Relaxed structures from a DFT study of Ag on Al's site in Al2O3 (R-3c)

They can include metastable forms and reference structures, such as a clean host or a free molecule. Learned potentials proposed many of the starting structures, and made any amorphous part.

A periodic cell (AgAl31O48, charge +2), relaxed in HSE06:
80
Lattice="-4.7595 -8.2436 0 -9.5189 0 0 -4.7595 -2.7479 -8.6638" pbc="T T T"
Al -9.554 -8.201 -8.465
Al -7.16 -4.173 -8.465
Al -11.844 -4.114 -8.465
Al -14.278 -8.245 -8.45
O -13.361 -9.626 -7.6
O -8.57 -9.542 -7.587
O -11.176 -8.37 -7.586
O -15.933 -8.343 -7.603
O -13.538 -6.758 -7.603
O -8.795 -6.755 -7.602
O -10.971 -5.493 -7.602
O -6.199 -5.491 -7.586
O -13.497 -4.295 -7.584
O -8.79 -4.239 -7.601
O -6.488 -2.65 -7.588
O -11.182 -2.622 -7.586
Al -11.876 -6.863 -6.757
Al -7.155 -6.854 -6.757
Al -9.524 -2.77 -6.756
Ag -4.761 -2.744 -6.674
Al -16.584 -9.558 -6.28
Al -11.985 -9.582 -6.279
Al -14.265 -5.591 -6.278
Al -9.519 -5.496 -6.274
O -14.989 -9.727 -5.428
O -10.306 -9.722 -5.376
O -12.641 -8.118 -5.427
O -7.865 -8.135 -5.429
O -15.207 -6.889 -5.426
O -10.439 -6.872 -5.431
O -12.63 -5.609 -5.428
O -7.867 -5.606 -5.431
O -5.462 -4.063 -5.376
O -10.25 -4.012 -5.432
O -12.788 -2.699 -5.376
O -8.061 -2.745 -5.429
Al -14.278 -8.245 -4.563
Al -9.485 -8.185 -4.56
Al -11.863 -4.181 -4.559
Al -7.207 -4.122 -4.56
Al -11.904 -6.883 -4.103
Al -7.125 -6.867 -4.103
Al -9.528 -2.737 -4.103
Al -4.76 -2.747 -3.943
O -10.967 -8.259 -3.282
O -6.213 -8.24 -3.256
O -13.548 -6.986 -3.254
O -8.777 -6.976 -3.259
O -11.171 -5.398 -3.258
O -6.402 -5.368 -3.282
O -8.607 -4.113 -3.26
O -3.83 -4.134 -3.251
O -11.187 -2.861 -3.281
O -8.795 -1.261 -3.256
O -4.021 -1.25 -3.25
O -6.424 -2.862 -3.249
Al -9.518 -5.496 -2.431
Al -4.759 -5.512 -2.423
Al -7.153 -1.367 -2.423
Al -2.364 -1.367 -2.422
Al -14.279 -8.245 -1.931
Al -9.507 -8.244 -1.926
Al -11.904 -4.133 -1.926
Al -7.145 -4.112 -1.926
O -12.627 -8.354 -1.083
O -7.859 -8.359 -1.089
O -10.236 -6.761 -1.104
O -5.49 -6.761 -1.084
O -12.828 -5.504 -1.09
O -8.064 -5.486 -1.103
O -10.254 -4.244 -1.104
O -5.492 -4.231 -1.103
O -7.871 -2.627 -1.091
O -3.11 -2.643 -1.103
O -10.439 -1.376 -1.083
O -5.676 -1.373 -1.103
Al -11.873 -6.871 -0.296
Al -7.149 -6.848 -0.297
Al -9.532 -2.77 -0.297
Al -4.759 -2.748 -0.255

A periodic cell (AgAl31O48, charge +1, atomic moments summing to 0.9 μB), relaxed in HSE06:
80
Lattice="-4.7595 -8.2436 0 -9.5189 0 0 -4.7595 -2.7479 -8.6638" pbc="T T T"
Al -7.175 -4.151 -8.45
Al -11.847 -4.119 -8.454
Al -14.28 -8.237 -8.434
Al -9.535 -8.21 -8.447
O -13.394 -9.605 -7.587
O -8.521 -9.51 -7.6
O -11.169 -8.369 -7.582
O -15.914 -8.337 -7.585
O -13.541 -6.752 -7.589
O -8.789 -6.748 -7.59
O -10.974 -5.5 -7.591
O -6.203 -5.478 -7.573
O -13.498 -4.303 -7.594
O -8.809 -4.239 -7.592
O -11.185 -2.632 -7.572
O -6.592 -2.629 -7.621
Al -11.884 -6.871 -6.748
Al -7.143 -6.862 -6.747
Al -9.525 -2.759 -6.744
Ag -4.757 -2.754 -6.715
Al -16.603 -9.582 -6.25
Al -11.976 -9.601 -6.288
Al -14.268 -5.566 -6.251
Al -9.515 -5.496 -6.264
O -14.986 -9.732 -5.408
O -10.289 -9.731 -5.406
O -12.632 -8.125 -5.418
O -7.866 -8.129 -5.416
O -15.202 -6.888 -5.411
O -10.437 -6.875 -5.427
O -12.618 -5.608 -5.417
O -7.863 -5.609 -5.421
O -10.238 -4.016 -5.416
O -8.059 -2.752 -5.414
O -5.464 -4.085 -5.339
O -12.729 -2.697 -5.296
Al -14.273 -8.248 -4.562
Al -9.494 -8.207 -4.563
Al -7.176 -4.129 -4.555
Al -11.859 -4.157 -4.547
Al -11.898 -6.88 -4.097
Al -7.126 -6.871 -4.091
Al -9.518 -2.744 -4.088
Al -4.735 -2.766 -4.003
O -10.972 -8.261 -3.273
O -8.784 -6.977 -3.259
O -11.161 -5.397 -3.254
O -8.595 -4.121 -3.25
O -6.211 -8.245 -3.248
O -13.543 -6.988 -3.248
O -6.406 -5.386 -3.248
O -3.819 -4.138 -3.232
O -11.154 -2.865 -3.23
O -6.407 -2.865 -3.248
O -8.788 -1.262 -3.245
O -4.033 -1.254 -3.25
Al -9.514 -5.499 -2.419
Al -4.752 -5.51 -2.411
Al -7.144 -1.378 -2.419
Al -2.374 -1.369 -2.417
Al -14.276 -8.245 -1.922
Al -9.519 -8.244 -1.932
Al -11.896 -4.125 -1.919
Al -7.137 -4.122 -1.922
O -12.626 -8.357 -1.071
O -7.879 -8.36 -1.114
O -10.245 -6.761 -1.098
O -5.483 -6.765 -1.068
O -12.819 -5.494 -1.095
O -8.065 -5.491 -1.091
O -10.249 -4.242 -1.087
O -5.488 -4.235 -1.087
O -7.868 -2.634 -1.091
O -3.111 -2.639 -1.087
O -10.44 -1.366 -1.065
O -5.68 -1.376 -1.095
Al -11.879 -6.858 -0.27
Al -7.161 -6.869 -0.282
Al -9.529 -2.764 -0.278
Al -4.76 -2.75 -0.245

A periodic cell (AgAl31O48, atomic moments summing to 1.9 μB), relaxed in HSE06:
80
Lattice="-4.7595 -8.2436 0 -9.5189 0 0 -4.7595 -2.7479 -8.6638" pbc="T T T"
Al -14.277 -8.246 -8.425
Al -9.527 -8.209 -8.446
Al -11.859 -4.132 -8.447
Al -7.163 -4.15 -8.446
O -13.391 -9.605 -7.578
O -8.489 -9.456 -7.628
O -11.164 -8.364 -7.577
O -15.896 -8.329 -7.579
O -13.54 -6.798 -7.579
O -8.782 -6.741 -7.592
O -10.963 -5.511 -7.592
O -6.208 -5.49 -7.577
O -13.458 -4.407 -7.628
O -8.805 -4.237 -7.591
O -11.177 -2.635 -7.577
O -6.6 -2.626 -7.629
Ag -4.757 -2.75 -6.784
Al -11.89 -6.874 -6.743
Al -7.137 -6.864 -6.744
Al -9.522 -2.753 -6.743
Al -16.629 -9.59 -6.262
Al -11.934 -9.609 -6.261
Al -14.265 -5.535 -6.261
Al -9.517 -5.497 -6.263
O -14.994 -9.729 -5.411
O -12.634 -8.126 -5.411
O -7.866 -8.127 -5.411
O -15.201 -6.882 -5.41
O -10.438 -6.868 -5.417
O -12.619 -5.614 -5.41
O -7.869 -5.611 -5.417
O -10.244 -4.015 -5.417
O -8.065 -2.753 -5.41
O -10.329 -9.684 -5.319
O -5.485 -4.107 -5.319
O -12.737 -2.701 -5.32
Al -14.276 -8.245 -4.567
Al -9.51 -8.219 -4.56
Al -11.877 -4.141 -4.559
Al -7.163 -4.131 -4.559
Al -11.9 -6.873 -4.092
Al -7.133 -6.873 -4.093
Al -9.517 -2.746 -4.092
Al -4.758 -2.748 -4.074
O -8.79 -6.976 -3.256
O -11.161 -5.386 -3.256
O -8.598 -4.128 -3.256
O -10.983 -8.233 -3.23
O -6.213 -8.245 -3.247
O -13.548 -6.984 -3.247
O -6.414 -5.398 -3.231
O -3.825 -4.119 -3.243
O -11.152 -2.859 -3.231
O -6.409 -2.872 -3.243
O -8.789 -1.26 -3.248
O -4.037 -1.256 -3.243
Al -9.517 -5.497 -2.412
Al -4.747 -5.497 -2.416
Al -7.142 -1.384 -2.416
Al -2.382 -1.367 -2.416
Al -14.277 -8.245 -1.917
Al -9.526 -8.246 -1.931
Al -11.892 -4.116 -1.931
Al -7.132 -4.131 -1.931
O -12.629 -8.36 -1.069
O -7.883 -8.358 -1.115
O -10.245 -6.758 -1.089
O -5.483 -6.763 -1.07
O -12.811 -5.482 -1.115
O -8.062 -5.498 -1.089
O -10.243 -4.238 -1.09
O -5.482 -4.235 -1.087
O -7.857 -2.653 -1.116
O -3.109 -2.637 -1.087
O -10.438 -1.371 -1.07
O -5.68 -1.379 -1.086
Al -11.887 -6.851 -0.263
Al -7.159 -6.873 -0.263
Al -9.504 -2.768 -0.263
Al -4.757 -2.749 -0.242

A periodic cell (AgAl31O48, charge -1, atomic moments summing to 1 μB), relaxed in HSE06:
80
Lattice="-4.7595 -8.2436 0 -9.5189 0 0 -4.7595 -2.7479 -8.6638" pbc="T T T"
Al -14.28 -8.228 -8.408
Al -9.516 -8.216 -8.423
Al -11.86 -4.131 -8.433
Al -7.184 -4.138 -8.426
O -13.435 -9.573 -7.559
O -8.435 -9.404 -7.62
O -11.164 -8.364 -7.571
O -15.875 -8.311 -7.565
O -13.539 -6.79 -7.568
O -8.78 -6.731 -7.578
O -10.968 -5.518 -7.58
O -6.214 -5.48 -7.566
O -13.447 -4.42 -7.63
O -8.835 -4.241 -7.58
O -11.178 -2.639 -7.563
O -6.741 -2.623 -7.627
Ag -4.766 -2.747 -6.904
Al -11.9 -6.88 -6.732
Al -7.128 -6.871 -6.732
Al -9.524 -2.738 -6.729
Al -11.924 -9.629 -6.26
Al -9.517 -5.494 -6.25
Al -16.661 -9.62 -6.227
Al -14.268 -5.499 -6.236
O -14.997 -9.73 -5.388
O -12.63 -8.13 -5.397
O -7.865 -8.117 -5.393
O -15.198 -6.876 -5.394
O -10.438 -6.868 -5.409
O -12.611 -5.615 -5.395
O -7.868 -5.608 -5.404
O -10.238 -4.018 -5.397
O -8.075 -2.753 -5.386
O -10.313 -9.686 -5.345
O -5.485 -4.126 -5.282
O -12.687 -2.692 -5.234
Al -14.277 -8.245 -4.562
Al -9.518 -8.237 -4.562
Al -7.14 -4.129 -4.552
Al -11.876 -4.125 -4.542
Al -11.9 -6.87 -4.084
Al -7.135 -6.872 -4.08
Al -4.735 -2.762 -4.145
Al -9.514 -2.746 -4.076
O -8.798 -6.973 -3.254
O -10.992 -8.232 -3.221
O -6.213 -8.246 -3.234
O -13.549 -6.983 -3.234
O -11.157 -5.385 -3.247
O -6.421 -5.413 -3.196
O -8.592 -4.132 -3.244
O -3.818 -4.121 -3.22
O -11.122 -2.861 -3.175
O -6.4 -2.872 -3.239
O -8.788 -1.257 -3.231
O -4.051 -1.254 -3.237
Al -9.516 -5.498 -2.4
Al -4.744 -5.491 -2.402
Al -7.137 -1.392 -2.41
Al -2.394 -1.367 -2.41
Al -14.277 -8.243 -1.9
Al -9.537 -8.246 -1.936
Al -11.892 -4.107 -1.92
Al -7.127 -4.134 -1.925
O -12.628 -8.354 -1.052
O -7.901 -8.356 -1.136
O -10.25 -6.755 -1.087
O -12.805 -5.476 -1.117
O -8.067 -5.496 -1.078
O -10.241 -4.236 -1.075
O -5.483 -4.237 -1.069
O -7.859 -2.656 -1.118
O -3.115 -2.632 -1.069
O -5.685 -1.379 -1.077
O -5.484 -6.768 -1.044
O -10.442 -1.361 -1.046
Al -7.186 -6.886 -0.244
Al -11.88 -6.831 -0.235
Al -9.503 -2.764 -0.245
Al -4.764 -2.751 -0.229

A periodic cell (AgAl31O48, charge -2), relaxed in HSE06:
80
Lattice="-4.7595 -8.2436 0 -9.5189 0 0 -4.7595 -2.7479 -8.6638" pbc="T T T"
Al -14.277 -8.243 -8.41
Al -9.522 -8.204 -8.412
Al -11.863 -4.137 -8.412
Al -7.17 -4.144 -8.412
O -13.445 -9.577 -7.563
O -8.396 -9.295 -7.604
O -11.167 -8.359 -7.565
O -15.849 -8.297 -7.563
O -13.538 -6.854 -7.564
O -8.771 -6.714 -7.576
O -10.95 -5.532 -7.576
O -6.212 -5.492 -7.565
O -13.371 -4.566 -7.603
O -8.834 -4.236 -7.576
O -11.175 -2.632 -7.565
O -6.787 -2.623 -7.605
Ag -4.759 -2.745 -7.241
Al -11.916 -6.883 -6.727
Al -7.117 -6.879 -6.727
Al -9.521 -2.725 -6.727
Al -16.702 -9.635 -6.229
Al -11.861 -9.648 -6.229
Al -9.518 -5.495 -6.25
Al -14.27 -5.447 -6.23
O -15.014 -9.726 -5.386
O -12.627 -8.141 -5.386
O -7.856 -8.111 -5.376
O -15.193 -6.865 -5.386
O -10.436 -6.866 -5.398
O -12.614 -5.63 -5.376
O -7.872 -5.606 -5.398
O -10.247 -4.017 -5.398
O -8.085 -2.749 -5.376
O -10.333 -9.655 -5.272
O -5.509 -4.123 -5.272
O -12.712 -2.711 -5.272
Al -14.278 -8.243 -4.566
Al -9.522 -8.242 -4.551
Al -11.895 -4.119 -4.551
Al -7.138 -4.126 -4.551
Al -4.759 -2.748 -4.243
Al -11.901 -6.871 -4.079
Al -7.136 -6.871 -4.079
Al -9.518 -2.744 -4.079
O -11.001 -8.212 -3.183
O -6.212 -8.245 -3.226
O -13.552 -6.983 -3.226
O -8.799 -6.97 -3.246
O -11.155 -5.379 -3.247
O -6.425 -5.419 -3.183
O -8.6 -4.136 -3.247
O -3.823 -4.11 -3.234
O -11.129 -2.853 -3.183
O -6.405 -2.876 -3.234
O -8.791 -1.256 -3.226
O -4.047 -1.254 -3.234
Al -9.518 -5.495 -2.396
Al -4.739 -5.48 -2.406
Al -7.135 -1.398 -2.406
Al -2.402 -1.365 -2.405
Al -14.278 -8.243 -1.889
Al -9.538 -8.249 -1.933
Al -11.893 -4.101 -1.933
Al -7.124 -4.136 -1.933
O -7.9 -8.356 -1.133
O -10.252 -6.753 -1.084
O -12.804 -5.468 -1.133
O -8.064 -5.502 -1.084
O -10.239 -4.234 -1.084
O -5.48 -4.234 -1.067
O -7.853 -2.665 -1.134
O -3.113 -2.631 -1.067
O -5.685 -1.381 -1.067
O -12.63 -8.353 -1.04
O -5.489 -6.763 -1.041
O -10.437 -1.372 -1.041
Al -7.195 -6.885 -0.221
Al -11.882 -6.813 -0.22
Al -9.477 -2.789 -0.22
Al -4.759 -2.748 -0.221

A periodic cell (AgAl31O48, charge -4), relaxed in HSE06:
80
Lattice="-4.7595 -8.2436 0 -9.5189 0 0 -4.7595 -2.7479 -8.6638" pbc="T T T"
Al -14.274 -8.239 -8.425
Al -9.531 -8.239 -8.416
Al -11.876 -4.115 -8.409
Al -7.117 -4.128 -8.408
Ag -4.796 -2.748 -7.713
O -13.476 -9.552 -7.561
O -15.827 -8.283 -7.566
O -13.538 -6.874 -7.563
O -8.777 -6.72 -7.571
O -10.943 -5.53 -7.571
O -6.209 -5.515 -7.554
O -8.832 -4.251 -7.574
O -11.154 -2.626 -7.552
O -8.363 -9.223 -7.497
O -11.181 -8.349 -7.549
O -13.303 -4.628 -7.486
O -6.931 -2.651 -7.437
Al -11.929 -6.864 -6.724
Al -7.124 -6.9 -6.724
Al -9.488 -2.722 -6.725
Al -9.518 -5.496 -6.266
Al -16.699 -9.647 -6.2
Al -11.86 -9.634 -6.18
Al -14.279 -5.442 -6.2
O -15.023 -9.719 -5.362
O -12.629 -8.145 -5.362
O -15.185 -6.861 -5.365
O -10.427 -6.861 -5.401
O -7.88 -5.601 -5.404
O -10.247 -4.028 -5.406
O -10.298 -9.654 -5.308
O -7.843 -8.096 -5.347
O -12.607 -5.649 -5.345
O -5.527 -4.089 -5.313
O -12.736 -2.741 -5.317
O -8.116 -2.738 -5.323
Al -9.516 -8.238 -4.552
Al -11.895 -4.124 -4.56
Al -7.144 -4.119 -4.554
Al -14.279 -8.242 -4.452
Al -4.76 -2.747 -4.293
Al -11.903 -6.876 -4.064
Al -7.127 -6.868 -4.068
Al -9.525 -2.737 -4.061
O -6.449 -5.358 -3.251
O -3.837 -4.118 -3.254
O -11.172 -2.907 -3.255
O -10.943 -8.219 -3.237
O -6.235 -8.243 -3.225
O -13.54 -6.963 -3.23
O -8.784 -6.963 -3.231
O -11.152 -5.395 -3.232
O -8.615 -4.129 -3.227
O -6.408 -2.854 -3.247
O -8.782 -1.269 -3.223
O -4.029 -1.262 -3.249
Al -9.515 -5.497 -2.377
Al -4.761 -5.474 -2.436
Al -7.127 -1.373 -2.422
Al -2.389 -1.394 -2.43
Al -9.522 -8.256 -1.921
Al -11.9 -4.108 -1.925
Al -7.121 -4.125 -1.921
Al -14.305 -8.247 -1.546
O -12.406 -8.327 -1.18
O -5.623 -6.546 -1.215
O -10.524 -1.629 -1.23
O -7.88 -8.369 -1.104
O -10.233 -6.755 -1.082
O -12.812 -5.474 -1.111
O -8.066 -5.494 -1.076
O -10.242 -4.254 -1.079
O -5.484 -4.178 -1.074
O -3.148 -2.664 -1.074
O -7.848 -2.648 -1.108
O -5.639 -1.395 -1.07
Al -7.163 -6.898 -0.175
Al -11.882 -6.819 -0.191
Al -9.478 -2.775 -0.191
Al -4.752 -2.746 -0.217

A periodic cell (AgAl31O48, charge +2), relaxed in DD-RSH-CAM:
80
Lattice="-4.7595 -8.2436 0 -9.5189 0 0 -4.7595 -2.7479 -8.6638" pbc="T T T"
Al -9.553 -8.201 -8.464
Al -7.158 -4.172 -8.464
Al -11.844 -4.113 -8.464
Al -14.278 -8.244 -8.447
O -13.357 -9.627 -7.601
O -8.577 -9.552 -7.585
O -11.178 -8.374 -7.589
O -15.935 -8.346 -7.602
O -13.54 -6.753 -7.604
O -8.796 -6.751 -7.599
O -10.969 -5.495 -7.601
O -6.195 -5.495 -7.591
O -13.5 -4.287 -7.583
O -8.79 -4.24 -7.598
O -11.182 -2.616 -7.59
O -6.477 -2.65 -7.585
Al -11.876 -6.866 -6.759
Al -7.153 -6.852 -6.759
Al -9.526 -2.769 -6.758
Ag -4.757 -2.752 -6.654
Al -16.582 -9.554 -6.283
Al -11.991 -9.582 -6.281
Al -14.262 -5.594 -6.281
Al -9.519 -5.496 -6.272
O -14.989 -9.728 -5.427
O -10.309 -9.726 -5.383
O -12.641 -8.118 -5.426
O -7.865 -8.129 -5.431
O -15.206 -6.886 -5.425
O -10.441 -6.871 -5.431
O -12.625 -5.615 -5.429
O -7.865 -5.609 -5.431
O -5.462 -4.063 -5.382
O -10.251 -4.01 -5.433
O -12.791 -2.695 -5.381
O -8.067 -2.746 -5.429
Al -14.278 -8.244 -4.563
Al -9.484 -8.182 -4.559
Al -11.862 -4.184 -4.558
Al -7.211 -4.123 -4.558
Al -11.903 -6.887 -4.101
Al -7.122 -6.865 -4.102
Al -9.531 -2.735 -4.101
Al -4.759 -2.747 -3.934
O -10.963 -8.259 -3.281
O -6.211 -8.24 -3.255
O -13.548 -6.988 -3.253
O -8.776 -6.979 -3.259
O -11.175 -5.395 -3.26
O -6.406 -5.364 -3.28
O -8.605 -4.112 -3.26
O -11.187 -2.865 -3.279
O -8.797 -1.257 -3.255
O -3.83 -4.133 -3.25
O -6.421 -2.863 -3.247
O -4.024 -1.25 -3.249
Al -9.518 -5.496 -2.435
Al -4.761 -5.513 -2.424
Al -7.153 -1.365 -2.425
Al -2.363 -1.367 -2.424
Al -14.278 -8.244 -1.928
Al -9.507 -8.244 -1.923
Al -11.905 -4.132 -1.923
Al -7.144 -4.112 -1.923
O -12.622 -8.356 -1.086
O -7.855 -8.361 -1.09
O -10.235 -6.757 -1.107
O -5.492 -6.757 -1.087
O -12.83 -5.504 -1.089
O -8.069 -5.485 -1.106
O -10.252 -4.25 -1.107
O -5.489 -4.234 -1.101
O -7.871 -2.624 -1.092
O -3.11 -2.64 -1.102
O -10.441 -1.379 -1.086
O -5.678 -1.373 -1.101
Al -11.87 -6.87 -0.302
Al -7.153 -6.846 -0.302
Al -9.533 -2.774 -0.303
Al -4.759 -2.748 -0.253

A periodic cell (AgAl31O48, charge +1, atomic moments summing to 1 μB), relaxed in DD-RSH-CAM:
80
Lattice="-4.7595 -8.2436 0 -9.5189 0 0 -4.7595 -2.7479 -8.6638" pbc="T T T"
Al -11.847 -4.112 -8.455
Al -14.283 -8.236 -8.43
Al -9.542 -8.214 -8.446
Al -7.17 -4.151 -8.449
O -13.397 -9.603 -7.584
O -8.531 -9.521 -7.601
O -11.179 -8.364 -7.583
O -15.918 -8.339 -7.581
O -13.543 -6.747 -7.588
O -8.794 -6.748 -7.59
O -10.972 -5.496 -7.592
O -6.202 -5.488 -7.576
O -13.498 -4.288 -7.591
O -8.806 -4.244 -7.591
O -11.178 -2.626 -7.573
O -6.591 -2.628 -7.628
Al -11.881 -6.866 -6.749
Al -7.147 -6.86 -6.748
Al -9.525 -2.763 -6.744
Ag -4.756 -2.754 -6.711
Al -16.603 -9.585 -6.254
Al -11.976 -9.602 -6.297
Al -14.268 -5.567 -6.255
Al -9.514 -5.496 -6.263
O -14.985 -9.733 -5.41
O -10.283 -9.736 -5.416
O -12.631 -8.126 -5.423
O -7.86 -8.13 -5.417
O -15.202 -6.887 -5.412
O -10.437 -6.875 -5.423
O -12.621 -5.614 -5.415
O -7.861 -5.611 -5.419
O -10.237 -4.015 -5.414
O -8.061 -2.746 -5.414
O -5.462 -4.076 -5.349
O -12.727 -2.7 -5.291
Al -14.272 -8.249 -4.562
Al -9.488 -8.204 -4.563
Al -7.178 -4.126 -4.557
Al -11.856 -4.162 -4.548
Al -11.898 -6.882 -4.096
Al -7.125 -6.87 -4.089
Al -9.518 -2.742 -4.087
Al -4.733 -2.766 -3.991
O -10.966 -8.26 -3.275
O -8.784 -6.979 -3.256
O -11.164 -5.394 -3.254
O -6.207 -8.246 -3.249
O -13.545 -6.99 -3.247
O -6.407 -5.38 -3.25
O -8.592 -4.121 -3.25
O -3.818 -4.137 -3.23
O -11.156 -2.87 -3.228
O -6.404 -2.868 -3.246
O -8.788 -1.259 -3.245
O -4.036 -1.253 -3.249
Al -9.515 -5.499 -2.417
Al -4.752 -5.511 -2.411
Al -7.143 -1.377 -2.421
Al -2.373 -1.369 -2.417
Al -14.275 -8.246 -1.917
Al -9.52 -8.245 -1.928
Al -11.896 -4.126 -1.914
Al -7.138 -4.123 -1.917
O -12.619 -8.357 -1.079
O -7.879 -8.365 -1.115
O -10.247 -6.758 -1.099
O -5.487 -6.761 -1.078
O -12.822 -5.494 -1.091
O -8.069 -5.494 -1.089
O -10.246 -4.245 -1.086
O -5.486 -4.237 -1.087
O -7.867 -2.631 -1.09
O -3.111 -2.636 -1.087
O -10.442 -1.371 -1.073
O -5.682 -1.377 -1.093
Al -11.882 -6.861 -0.268
Al -7.16 -6.872 -0.281
Al -9.53 -2.762 -0.277
Al -4.76 -2.751 -0.244

A periodic cell (AgAl31O48, atomic moments summing to 1.9 μB), relaxed in DD-RSH-CAM:
80
Lattice="-4.7595 -8.2436 0 -9.5189 0 0 -4.7595 -2.7479 -8.6638" pbc="T T T"
Al -14.277 -8.245 -8.421
Al -9.527 -8.211 -8.445
Al -11.861 -4.131 -8.446
Al -7.161 -4.148 -8.445
O -13.39 -9.606 -7.578
O -8.492 -9.465 -7.633
O -11.165 -8.364 -7.576
O -15.898 -8.33 -7.578
O -13.541 -6.797 -7.579
O -8.784 -6.739 -7.591
O -10.96 -5.509 -7.591
O -6.206 -5.492 -7.578
O -13.464 -4.401 -7.63
O -8.803 -4.24 -7.589
O -11.177 -2.631 -7.577
O -6.591 -2.624 -7.633
Ag -4.756 -2.75 -6.773
Al -11.889 -6.874 -6.745
Al -7.138 -6.864 -6.745
Al -9.522 -2.753 -6.745
Al -16.627 -9.59 -6.262
Al -11.935 -9.608 -6.261
Al -14.265 -5.537 -6.261
Al -9.517 -5.497 -6.262
O -14.993 -9.731 -5.411
O -12.633 -8.124 -5.412
O -7.864 -8.126 -5.412
O -15.203 -6.881 -5.41
O -10.44 -6.868 -5.416
O -12.618 -5.617 -5.411
O -7.867 -5.614 -5.416
O -10.243 -4.012 -5.418
O -8.067 -2.751 -5.41
O -10.323 -9.688 -5.322
O -5.486 -4.101 -5.324
O -12.743 -2.704 -5.324
Al -14.276 -8.245 -4.569
Al -9.511 -8.219 -4.561
Al -11.876 -4.141 -4.561
Al -7.163 -4.132 -4.56
Al -11.9 -6.873 -4.091
Al -7.133 -6.873 -4.091
Al -9.517 -2.745 -4.09
Al -4.758 -2.748 -4.065
O -8.791 -6.978 -3.255
O -11.163 -5.382 -3.257
O -8.596 -4.129 -3.257
O -10.981 -8.233 -3.23
O -6.21 -8.246 -3.248
O -13.549 -6.986 -3.246
O -6.416 -5.396 -3.231
O -3.822 -4.119 -3.243
O -11.154 -2.861 -3.23
O -6.41 -2.875 -3.24
O -8.791 -1.257 -3.248
O -4.039 -1.252 -3.242
Al -9.517 -5.497 -2.412
Al -4.746 -5.498 -2.417
Al -7.143 -1.385 -2.417
Al -2.383 -1.366 -2.417
Al -14.276 -8.245 -1.916
Al -9.527 -8.245 -1.928
Al -11.891 -4.115 -1.929
Al -7.132 -4.132 -1.928
O -12.627 -8.362 -1.072
O -7.883 -8.362 -1.115
O -10.247 -6.754 -1.09
O -5.483 -6.76 -1.074
O -12.812 -5.481 -1.115
O -8.064 -5.5 -1.089
O -10.239 -4.239 -1.09
O -5.479 -4.238 -1.086
O -7.856 -2.651 -1.117
O -3.109 -2.633 -1.087
O -10.44 -1.372 -1.072
O -5.683 -1.38 -1.085
Al -11.889 -6.852 -0.263
Al -7.158 -6.875 -0.264
Al -9.503 -2.766 -0.264
Al -4.756 -2.749 -0.242

A periodic cell (AgAl31O48, charge -1, atomic moments summing to 1 μB), relaxed in DD-RSH-CAM:
80
Lattice="-4.7595 -8.2436 0 -9.5189 0 0 -4.7595 -2.7479 -8.6638" pbc="T T T"
Al -14.282 -8.226 -8.404
Al -9.517 -8.217 -8.423
Al -11.861 -4.129 -8.433
Al -7.183 -4.136 -8.425
O -13.44 -9.572 -7.558
O -8.435 -9.412 -7.629
O -11.168 -8.362 -7.569
O -15.878 -8.308 -7.564
O -13.54 -6.79 -7.566
O -8.784 -6.731 -7.577
O -10.966 -5.515 -7.581
O -6.212 -5.483 -7.564
O -13.449 -4.42 -7.637
O -8.831 -4.245 -7.577
O -11.176 -2.636 -7.561
O -6.739 -2.617 -7.639
Ag -4.766 -2.751 -6.888
Al -11.898 -6.878 -6.733
Al -7.13 -6.869 -6.732
Al -9.524 -2.739 -6.73
Al -11.923 -9.63 -6.263
Al -16.66 -9.62 -6.226
Al -14.269 -5.503 -6.234
Al -9.517 -5.495 -6.25
O -14.995 -9.731 -5.389
O -12.63 -8.129 -5.4
O -7.862 -8.117 -5.396
O -15.2 -6.878 -5.393
O -10.44 -6.868 -5.407
O -12.612 -5.617 -5.395
O -7.866 -5.611 -5.403
O -10.237 -4.016 -5.397
O -8.076 -2.75 -5.387
O -10.309 -9.687 -5.346
O -5.488 -4.119 -5.285
O -12.683 -2.696 -5.228
Al -14.276 -8.246 -4.563
Al -9.519 -8.238 -4.564
Al -7.141 -4.13 -4.552
Al -11.872 -4.127 -4.541
Al -11.9 -6.869 -4.084
Al -7.138 -6.873 -4.08
Al -4.734 -2.76 -4.138
Al -9.513 -2.746 -4.075
O -8.8 -6.974 -3.252
O -10.991 -8.233 -3.222
O -6.21 -8.245 -3.236
O -13.549 -6.985 -3.234
O -11.156 -5.381 -3.247
O -6.42 -5.411 -3.197
O -8.59 -4.133 -3.243
O -3.814 -4.122 -3.22
O -11.125 -2.859 -3.176
O -6.401 -2.875 -3.237
O -8.789 -1.254 -3.232
O -4.053 -1.249 -3.237
Al -9.516 -5.497 -2.398
Al -4.74 -5.492 -2.402
Al -7.139 -1.395 -2.411
Al -2.396 -1.363 -2.41
Al -14.276 -8.244 -1.9
Al -9.54 -8.246 -1.935
Al -11.891 -4.106 -1.919
Al -7.128 -4.137 -1.924
O -12.627 -8.358 -1.056
O -7.906 -8.359 -1.138
O -10.254 -6.752 -1.088
O -12.806 -5.473 -1.115
O -8.069 -5.5 -1.076
O -10.238 -4.235 -1.074
O -5.48 -4.24 -1.07
O -7.856 -2.657 -1.118
O -3.115 -2.627 -1.069
O -5.689 -1.381 -1.076
O -5.482 -6.767 -1.049
O -10.444 -1.36 -1.049
Al -7.185 -6.889 -0.245
Al -11.884 -6.832 -0.235
Al -9.501 -2.761 -0.244
Al -4.763 -2.752 -0.227
